Relaxed structures: Sc3InAl2N6

One point defect at a time was put into Sc3InAl2N6: Sc vacancy (site 2 of 2); In-on-Sc antisite (site 2 of 2). The perfect cell has 36 atoms. Its lattice was held, and the atoms relaxed.

A neutral Sc vacancy (site 2 of 2) in Sc3InAl2N6 (C2/m), 36-atom cell, spin-polarized, relaxed in r2SCAN:
{"group": "P-1", "cell": {"a": 6.943, "b": 8.199, "c": 8.199, "alpha": 110.28, "beta": 95.79, "gamma": 114.43}, "sites": [["Al", "2i", 0.3364, 0.6119, 0.2772], ["Al", "2i", 0.3451, 0.2787, 0.9403], ["Al", "2i", 0.3491, 0.9583, 0.6196], ["In", "1g", 0, 0.5, 0.5], ["In", "2i", 0.0182, 0.8395, 0.837], ["N", "2i", 0.0941, 0.368, 0.0292], ["N", "2i", 0.097, 0.7014, 0.3617], ["N", "2i", 0.1022, 0.0388, 0.696], ["N", "2i", 0.256, 0.1034, 0.0812], ["N", "2i", 0.2607, 0.7594, 0.7383], ["N", "2i", 0.262, 0.427, 0.4108], ["N", "2i", 0.4236, 0.135, 0.4764], ["N", "2i", 0.424, 0.7924, 0.157], ["N", "2i", 0.4242, 0.4724, 0.8142], ["Sc", "2i", 0.1671, 0.2214, 0.5583], ["Sc", "2i", 0.177, 0.8867, 0.2215], ["Sc", "2i", 0.1813, 0.5659, 0.8976], ["Sc", "2i", 0.498, 0.3284, 0.329]]}

A neutral Sc vacancy (site 2 of 2) in Sc3InAl2N6 (C2/m), 36-atom cell, spin-polarized, relaxed in PBEsol (doubtful):
{"group": "P-1", "cell": {"a": 6.913, "b": 8.169, "c": 8.169, "alpha": 110.21, "beta": 95.93, "gamma": 114.35}, "sites": [["Al", "2i", 0.3363, 0.6125, 0.2778], ["Al", "2i", 0.3446, 0.2777, 0.9413], ["Al", "2i", 0.3472, 0.9567, 0.618], ["In", "1g", 0, 0.5, 0.5], ["In", "2i", 0.0181, 0.8405, 0.8381], ["N", "2i", 0.0937, 0.3688, 0.0283], ["N", "2i", 0.0976, 0.7032, 0.361], ["N", "2i", 0.1029, 0.039, 0.6948], ["N", "2i", 0.2555, 0.1027, 0.0838], ["N", "2i", 0.2591, 0.7568, 0.7377], ["N", "2i", 0.2635, 0.4283, 0.4124], ["N", "2i", 0.4234, 0.7925, 0.1561], ["N", "2i", 0.4235, 0.1356, 0.476], ["N", "2i", 0.4239, 0.4725, 0.8136], ["Sc", "2i", 0.1657, 0.2216, 0.5572], ["Sc", "2i", 0.1778, 0.8883, 0.2193], ["Sc", "2i", 0.179, 0.565, 0.896], ["Sc", "2i", 0.4976, 0.3272, 0.3276]]}

A neutral In-on-Sc antisite (site 2 of 2) in Sc3InAl2N6 (C2/m), 36-atom cell, relaxed in r2SCAN:
{"group": "P-1", "cell": {"a": 6.943, "b": 8.199, "c": 8.199, "alpha": 110.28, "beta": 95.79, "gamma": 114.43}, "sites": [["Al", "2i", 0.3399, 0.2844, 0.9422], ["Al", "2i", 0.3405, 0.9513, 0.6086], ["Al", "2i", 0.3409, 0.6164, 0.278], ["In", "1d", 0.5, 0, 0], ["In", "1g", 0, 0.5, 0.5], ["In", "2i", 0.0006, 0.1668, 0.1681], ["N", "2i", 0.0981, 0.3703, 0.0285], ["N", "2i", 0.0983, 0.0382, 0.6947], ["N", "2i", 0.0994, 0.7038, 0.3617], ["N", "2i", 0.2583, 0.7609, 0.7417], ["N", "2i", 0.259, 0.0972, 0.0781], ["N", "2i", 0.2644, 0.4294, 0.4137], ["N", "2i", 0.4246, 0.4708, 0.8143], ["N", "2i", 0.4247, 0.1355, 0.4789], ["N", "2i", 0.4276, 0.7991, 0.1525], ["Sc", "2i", 0.1682, 0.221, 0.5577], ["Sc", "2i", 0.1693, 0.8874, 0.2246], ["Sc", "2i", 0.1694, 0.5548, 0.8923], ["Sc", "2i", 0.5, 0.3333, 0.3332]]}

A neutral In-on-Sc antisite (site 2 of 2) in Sc3InAl2N6 (C2/m), 36-atom cell, relaxed in PBEsol:
{"group": "P-1", "cell": {"a": 6.913, "b": 8.169, "c": 8.169, "alpha": 110.21, "beta": 95.93, "gamma": 114.35}, "sites": [["Al", "2i", 0.3394, 0.2843, 0.9421], ["Al", "2i", 0.3402, 0.9512, 0.6084], ["Al", "2i", 0.3405, 0.6159, 0.2781], ["In", "1d", 0.5, 0, 0], ["In", "1g", 0, 0.5, 0.5], ["In", "2i", 0.0005, 0.1668, 0.1683], ["N", "2i", 0.0977, 0.3705, 0.0281], ["N", "2i", 0.0977, 0.0385, 0.6941], ["N", "2i", 0.0989, 0.7038, 0.3611], ["N", "2i", 0.2585, 0.7608, 0.7414], ["N", "2i", 0.2591, 0.0974, 0.0784], ["N", "2i", 0.2654, 0.4294, 0.4143], ["N", "2i", 0.4237, 0.4711, 0.8135], ["N", "2i", 0.4238, 0.1358, 0.478], ["N", "2i", 0.427, 0.7989, 0.1523], ["Sc", "2i", 0.1678, 0.2213, 0.5572], ["Sc", "2i", 0.169, 0.8877, 0.2241], ["Sc", "2i", 0.169, 0.5551, 0.8918], ["Sc", "2i", 0.4999, 0.3333, 0.3332]]}
